Relaxed structures: CsSrN9

One point defect at a time was put into CsSrN9: N vacancy (site 3 of 5); Sr vacancy; Ar interstitial. The perfect cell has 44 atoms. Its lattice was held, and the atoms relaxed.

CsSrN9 (C2/c), relaxed in r2SCAN:
{"group": "C2/c", "cell": {"a": 9.161, "b": 10.19, "c": 9.04, "beta": 120.04}, "sites": [["Cs", "4e", 0, 0.2971, 0.75], ["N", "4a", 0, 0, 0], ["N", "8f", 0.0603, 0.1039, 0.0485], ["N", "8f", 0.1741, 0.4151, 0.1517], ["N", "8f", 0.1964, 0.4853, 0.6021], ["N", "8f", 0.2183, 0.3842, 0.5531], ["Sr", "4e", 0, 0.2607, 0.25]]}

CsSrN9 (C2/c), relaxed in PBEsol:
{"group": "C2/c", "cell": {"a": 9.081, "b": 10.193, "c": 8.912, "beta": 119.76}, "sites": [["Cs", "4e", 0, 0.2921, 0.75], ["N", "4a", 0, 0, 0], ["N", "8f", 0.0601, 0.1046, 0.0491], ["N", "8f", 0.1722, 0.4149, 0.1497], ["N", "8f", 0.1954, 0.484, 0.6016], ["N", "8f", 0.2182, 0.3815, 0.5543], ["Sr", "4e", 0, 0.2614, 0.25]]}

A neutral N vacancy (site 3 of 5) in CsSrN9 (C2/c), 44-atom cell, spin-polarized, relaxed in r2SCAN:
43
Lattice="-9.1609 0 0.0046 0.0581 -5.095 7.8254 0.0581 5.095 7.8254" pbc="T T T"
N -3.186 -0.107 0.814
N -7.996 1.055 2.698
N -8.289 -0.005 3.089
N -8.553 -1.079 3.494
N -2.608 -1.144 3.503
N -2.448 -0.054 3.905
N -5.645 0.459 4.151
N -2.288 1.036 4.302
N -6.037 -0.435 4.794
Sr -7.861 -2.322 5.842
Cs -3.294 -3.019 5.891
Cs -7.819 2.101 5.921
Sr -3.311 2.739 5.957
N -0.797 -0.802 6.59
N -5.359 4.282 6.663
N -1.21 0.212 6.997
N -0.206 -3.97 7.397
N -6.228 -3.867 7.422
N -4.785 1.08 7.384
N -1.617 1.24 7.403
N -9.049 -5.027 7.801
N -4.509 0.012 7.788
N -4.236 -1.054 8.192
N -8.731 4.107 8.202
N -7.323 -1.175 8.274
N -2.688 3.966 8.252
N -7.728 -0.139 8.658
N -3.573 -4.196 9.031
N -8.14 0.883 9.047
Sr -5.678 -2.715 9.844
Cs -1.11 -2.041 9.754
Sr -1.005 2.46 9.778
Cs -5.586 3.05 9.818
N -3.05 0.768 10.578
N -3.507 -0.233 10.972
N -3.945 -1.258 11.359
N -7.028 -1.008 11.398
N -6.696 0.05 11.776
N -0.362 1.227 12.145
N -6.364 1.111 12.156
N -0.794 0.198 12.52
N -1.239 -0.813 12.902
N -5.741 0.2 14.871

A neutral N vacancy (site 3 of 5) in CsSrN9 (C2/c), 44-atom cell, spin-polarized, relaxed in PBEsol:
43
Lattice="-9.0808 0 -0.0329 0.0897 -5.0963 7.7369 0.0897 5.0963 7.7369" pbc="T T T"
N -3.154 -0.113 0.8
N -7.944 1.082 2.671
N -8.226 0.001 3.029
N -8.468 -1.091 3.41
N -2.605 -1.175 3.467
N -2.46 -0.074 3.86
N -5.647 0.448 4.015
N -2.314 1.026 4.248
N -6.033 -0.431 4.682
Sr -7.769 -2.313 5.746
Cs -3.196 -3.013 5.839
Cs -7.671 2.144 5.844
Sr -3.227 2.764 5.885
N -0.762 -0.806 6.528
N -5.256 4.289 6.587
N -1.155 0.232 6.909
N -4.702 1.089 7.241
N -0.177 -3.961 7.303
N -6.14 -3.843 7.309
N -1.542 1.283 7.291
N -8.94 -5.023 7.673
N -4.442 0.015 7.654
N -4.186 -1.058 8.067
N -8.621 4.109 8.077
N -7.242 -1.204 8.166
N -2.618 3.952 8.165
N -7.636 -0.152 8.535
N -3.516 -4.193 8.912
N -8.032 0.889 8.908
Cs -1.075 -2.096 9.64
Sr -5.601 -2.723 9.712
Sr -0.951 2.459 9.665
Cs -5.476 3.004 9.697
N -2.947 0.752 10.444
N -3.409 -0.256 10.828
N -3.851 -1.289 11.205
N -6.893 -1.01 11.248
N -6.571 0.057 11.627
N -6.248 1.126 12.008
N -0.298 1.256 12.006
N -0.725 0.213 12.362
N -1.167 -0.812 12.727
N -5.613 0.216 14.689

A neutral N vacancy (site 3 of 5) in CsSrN9 (C2/c), 44-atom cell, spin-polarized, relaxed in HSE06:
43
Lattice="-9.3398 0 -0.0889 0.1392 -5.1215 7.9065 0.1392 5.1215 7.9065" pbc="T T T"
N -3.261 -0.114 0.802
N -8.123 1.036 2.652
N -8.414 -0.026 3.019
N -8.682 -1.099 3.4
N -2.603 -1.141 3.518
N -2.487 -0.06 3.936
N -5.791 0.412 4.106
N -2.37 1.019 4.352
N -6.195 -0.454 4.769
Sr -7.973 -2.33 5.817
Cs -3.267 -2.944 5.943
Cs -7.801 2.16 5.934
Sr -3.253 2.787 6.012
N -0.725 -0.771 6.687
N -5.32 4.359 6.689
N -1.123 0.255 7.056
N -6.229 -3.861 7.406
N -4.754 1.112 7.385
N -1.517 1.293 7.427
N -0.082 -4.002 7.455
N -9.146 -5.059 7.773
N -4.534 0.044 7.804
N -4.318 -1.02 8.222
N -8.87 4.128 8.183
N -7.433 -1.204 8.31
N -2.678 3.984 8.352
N -7.839 -0.172 8.68
N -3.568 -4.226 9.064
N -8.25 0.85 9.052
Sr -5.706 -2.724 9.866
Cs -1.026 -2.164 9.869
Sr -0.923 2.477 9.868
Cs -5.561 3 9.911
N -2.974 0.72 10.675
N -3.431 -0.282 11.043
N -3.871 -1.306 11.408
N -6.984 -1.023 11.442
N -6.711 0.039 11.832
N -6.439 1.102 12.224
N -0.289 1.264 12.277
N -0.71 0.234 12.634
N -1.145 -0.782 12.995
N -5.64 0.242 14.956

A neutral Sr vacancy in CsSrN9 (C2/c), 44-atom cell, spin-polarized, relaxed in r2SCAN:
{"group": "C2", "cell": {"a": 15.651, "b": 10.19, "c": 9.161, "beta": 90.4}, "sites": [["Cs", "2a", 0, 0.4224, 0], ["Cs", "2b", 0, 0.9642, 0.5], ["Cs", "4c", 0.248, 0.8158, 0.2498], ["N", "4c", 0.0347, 0.7259, 0.2387], ["N", "4c", 0.0561, 0.216, 0.748], ["N", "4c", 0.0787, 0.6351, 0.2644], ["N", "4c", 0.0795, 0.1133, 0.7861], ["N", "4c", 0.0998, 0.0228, 0.1686], ["N", "4c", 0.1029, 0.0071, 0.8223], ["N", "4c", 0.1122, 0.5199, 0.6548], ["N", "4c", 0.1232, 0.6289, 0.6231], ["N", "4c", 0.1235, 0.5459, 0.2902], ["N", "4c", 0.1244, 0.1253, 0.129], ["N", "4c", 0.1352, 0.74, 0.5904], ["N", "4c", 0.1485, 0.7317, 0.9442], ["N", "4c", 0.1491, 0.2277, 0.0888], ["N", "4c", 0.1766, 0.6264, 0.9673], ["N", "4c", 0.2, 0.2215, 0.4219], ["N", "4c", 0.2029, 0.1159, 0.4717], ["N", "4c", 0.2047, 0.5223, 0.9903], ["N", "4c", 0.207, 0.0108, 0.523], ["Sr", "2a", 0, 0.8682, 0], ["Sr", "4c", 0.2476, 0.8886, 0.7724]]}

A neutral Sr vacancy in CsSrN9 (C2/c), 44-atom cell, spin-polarized, relaxed in PBEsol:
{"group": "C2", "cell": {"a": 15.475, "b": 10.193, "c": 9.081, "beta": 90.87}, "sites": [["Cs", "2a", 0, 0.4163, 0], ["Cs", "2b", 0, 0.9547, 0.5], ["Cs", "4c", 0.2485, 0.8235, 0.2534], ["N", "4c", 0.0373, 0.7305, 0.2409], ["N", "4c", 0.0582, 0.216, 0.7512], ["N", "4c", 0.0798, 0.6364, 0.2658], ["N", "4c", 0.0799, 0.1112, 0.7878], ["N", "4c", 0.0991, 0.0222, 0.1665], ["N", "4c", 0.1016, 0.0032, 0.8228], ["N", "4c", 0.1099, 0.5194, 0.6672], ["N", "4c", 0.121, 0.6284, 0.6332], ["N", "4c", 0.1232, 0.544, 0.2901], ["N", "4c", 0.1246, 0.1254, 0.1283], ["N", "4c", 0.1328, 0.7396, 0.5985], ["N", "4c", 0.1484, 0.7324, 0.9494], ["N", "4c", 0.1501, 0.2284, 0.0896], ["N", "4c", 0.1766, 0.6264, 0.9728], ["N", "4c", 0.1984, 0.2237, 0.4232], ["N", "4c", 0.2007, 0.118, 0.4748], ["N", "4c", 0.2038, 0.0127, 0.528], ["N", "4c", 0.2048, 0.5216, 0.9961], ["Sr", "2a", 0, 0.8669, 0], ["Sr", "4c", 0.2457, 0.8861, 0.7697]]}

A neutral Sr vacancy in CsSrN9 (C2/c), 44-atom cell, spin-polarized, relaxed in HSE06:
{"group": "C2", "cell": {"a": 15.815, "b": 10.243, "c": 9.34, "beta": 91.55}, "sites": [["Cs", "2a", 0, 0.4115, 0], ["Cs", "2b", 0, 0.964, 0.5], ["Cs", "4c", 0.2468, 0.8272, 0.2508], ["N", "4c", 0.0314, 0.7098, 0.2212], ["N", "4c", 0.064, 0.2127, 0.7521], ["N", "4c", 0.082, 0.6313, 0.2531], ["N", "4c", 0.0836, 0.1097, 0.7904], ["N", "4c", 0.096, 0.0209, 0.1731], ["N", "4c", 0.1033, 0.0033, 0.8271], ["N", "4c", 0.1116, 0.5201, 0.6311], ["N", "4c", 0.1214, 0.1229, 0.1394], ["N", "4c", 0.123, 0.6299, 0.6137], ["N", "4c", 0.1329, 0.5539, 0.2854], ["N", "4c", 0.1356, 0.7421, 0.595], ["N", "4c", 0.1468, 0.2246, 0.1054], ["N", "4c", 0.1555, 0.735, 0.9497], ["N", "4c", 0.1777, 0.6272, 0.9676], ["N", "4c", 0.1998, 0.5203, 0.9857], ["N", "4c", 0.2028, 0.0176, 0.5241], ["N", "4c", 0.2058, 0.1222, 0.4758], ["N", "4c", 0.2098, 0.2272, 0.4288], ["Sr", "2a", 0, 0.8659, 0], ["Sr", "4c", 0.247, 0.8897, 0.7753]]}

A neutral Ar interstitial in CsSrN9 (C2/c), 44-atom cell, relaxed in r2SCAN:
45
Lattice="-9.1609 0 0.0046 0.0581 -5.095 7.8254 0.0581 5.095 7.8254" pbc="T T T"
N -3.258 -0.165 0.8
N -7.699 0.856 2.744
N -8.173 -0.128 3.16
N -2.671 -1.024 3.545
N -8.635 -1.134 3.564
N -2.302 0.015 3.95
N -1.933 1.052 4.35
N -5.11 1.244 4.354
N -5.529 0.221 4.761
N -5.965 -0.776 5.186
Cs -3.534 -2.955 5.837
Sr -8.002 -2.459 5.921
Sr -3.384 2.663 5.915
Cs -7.77 1.607 6.443
N -5.473 4.21 6.601
N -0.956 -0.914 6.678
N -1.363 0.118 7.052
N -1.741 1.168 7.421
N -0.129 -4.19 7.496
N -6.261 -3.943 7.457
N -4.839 1.101 7.531
N -4.503 0.023 7.848
N -8.994 4.939 7.89
N -4.166 -1.053 8.162
N -7.539 -1.345 8.339
N -8.699 3.871 8.286
N -2.752 3.895 8.298
N -8.1 -0.424 8.812
N -3.668 -4.246 8.972
N -8.658 0.48 9.287
Cs -1.303 -2.337 9.612
Sr -5.608 -2.583 9.77
Cs -5.617 3.237 9.789
Sr -1.135 2.425 9.891
N -5.999 0.011 10.371
N -3.048 0.768 10.624
N -3.387 -0.292 10.969
N -3.736 -1.366 11.301
N -6.147 0.66 11.325
Ar -8.07 -1.411 11.877
N -0.545 1.32 12.306
N -6.281 1.358 12.263
N -1.061 0.347 12.728
N -1.573 -0.6 13.162
N -5.813 0.128 14.857

A neutral Ar interstitial in CsSrN9 (C2/c), 44-atom cell, relaxed in PBEsol:
45
Lattice="-9.0808 0 -0.0329 0.0897 -5.0963 7.7369 0.0897 5.0963 7.7369" pbc="T T T"
N -3.222 -0.246 0.742
N -7.557 0.854 2.688
N -8.048 -0.137 3.086
N -8.526 -1.146 3.473
N -2.57 -0.961 3.451
N -2.198 0.078 3.868
N -1.83 1.118 4.279
N -4.97 1.255 4.267
N -5.438 0.24 4.648
N -5.926 -0.749 5.051
Cs -3.623 -2.748 5.671
Sr -7.9 -2.432 5.808
Sr -3.312 2.688 5.817
Cs -7.61 1.643 6.305
N -5.419 4.183 6.473
N -0.858 -0.89 6.591
N -1.272 0.147 6.959
N 0.079 -4.255 7.345
N -6.107 -3.916 7.308
N -1.663 1.2 7.321
N -4.784 1.121 7.42
N -8.773 4.871 7.741
N -4.442 0.044 7.758
N -4.097 -1.03 8.085
N -7.368 -1.344 8.201
N -8.544 3.797 8.177
N -2.72 3.777 8.223
N -7.896 -0.398 8.676
N -3.561 -4.284 8.756
N -8.422 0.537 9.146
Cs -1.215 -2.453 9.312
Sr -5.456 -2.679 9.611
Cs -5.541 3.131 9.654
Sr -1.072 2.404 9.783
N -3.08 0.836 10.481
N -6.011 -0.432 10.594
N -3.259 -0.287 10.772
N -3.449 -1.417 11.055
N -6.124 0.457 11.337
Ar -8.469 -1.429 11.793
N -6.229 1.384 12.062
N -0.592 1.425 12.214
N -1.219 0.557 12.716
N -1.853 -0.272 13.236
N -5.676 0.13 14.63
